Crystal record: Sr3PN (Cm)

This crystal was modelled from Ca3N2 (C2/m) by replacing Ca by Sr, then replacing 50% of the N by P in an ordered pattern.

How was it computed?
Structure relaxed by HSE06 in our DFT code. Relaxed separately: r2SCAN (our DFT code).

Computing times, on virtual CPUs of a shared AMD EPYC server
Method | k-points | One run
HSE06 (our DFT code) | 4×4×2 | 2.7 min on 2 CPUs
r2SCAN (our DFT code) | 6×6×3 | 3.3 min on 1 CPU
r2SCAN+D4 (our DFT code) | 6×6×3 | 1.9 min on 1 CPU
PBE0 (our DFT code) | 4×4×2 | 2.4 min on 2 CPUs
One run is the wall time to compute the 15-atom cell from scratch, at fixed geometry with those k-points, plus any analysis of its bands, orbitals and charges, which differs between methods. Semilocal runs correct the energies, forces and stresses of HSE06 (our DFT code) and PBE0 (our DFT code) for a coarse k-mesh, and a single run's time leaves them out.

An atom moved by 0.8 Å as the cell relaxed, so its bonds may not be those that it was built with. The cell's proportions changed by 25% as it relaxed. The formation energy's elemental references include orthorhombic P. The HSE06 k-mesh is coarse, which can put its gap about 0.05 eV off.

Where are the atoms?
data_Sr3PN
_symmetry_space_group_name_H-M 'Cm'
_symmetry_Int_Tables_number 8
_cell_length_a 16.657
_cell_length_b 4.33
_cell_length_c 11.477
_cell_angle_alpha 90
_cell_angle_beta 90.99
_cell_angle_gamma 90
loop_
_atom_site_label
_atom_site_fract_x
_atom_site_fract_y
_atom_site_fract_z
N1 0.8653 0 0.4712
P1 0.1462 0 0.5485
N2 0.8232 0 0.1007
N3 0.1626 0 0.9162
P2 0.5388 0 0.2034
P3 0.4545 0 0.8025
Sr1 0.0068 0 0.9956
Sr2 0.9789 0 0.6453
Sr3 0.0033 0 0.362
Sr4 0.7028 0 0.3966
Sr5 0.3281 0 0.5706
Sr6 0.6771 0 0.0529
Sr7 0.312 0 0.9479
Sr8 0.6407 0 0.7653
Sr9 0.3599 0 0.2214

What does the calculation predict?
Band gap (eV): HSE06 gives 1.12, r2SCAN gives 0.87
Formation energy (eV/atom): HSE06 gives −0.700, r2SCAN gives −0.857
Volume per atom (Å³): HSE06 gives 27.59, r2SCAN gives 27.60

In HSE06 the gap is indirect. PBE0 typically makes a semiconductor's gap 0.5 eV too wide. The hybrid PBE0 in our DFT code disagrees on the band gap, giving 1.76 eV. LDA in the program VASP disagrees on the band gap, giving 0.39 eV.

What is known of its stability?
At 0 K, HSE06 finds no imaginary vibration at the zone centre, though PBEsol in our DFT code finds almost no stiffness against one strain.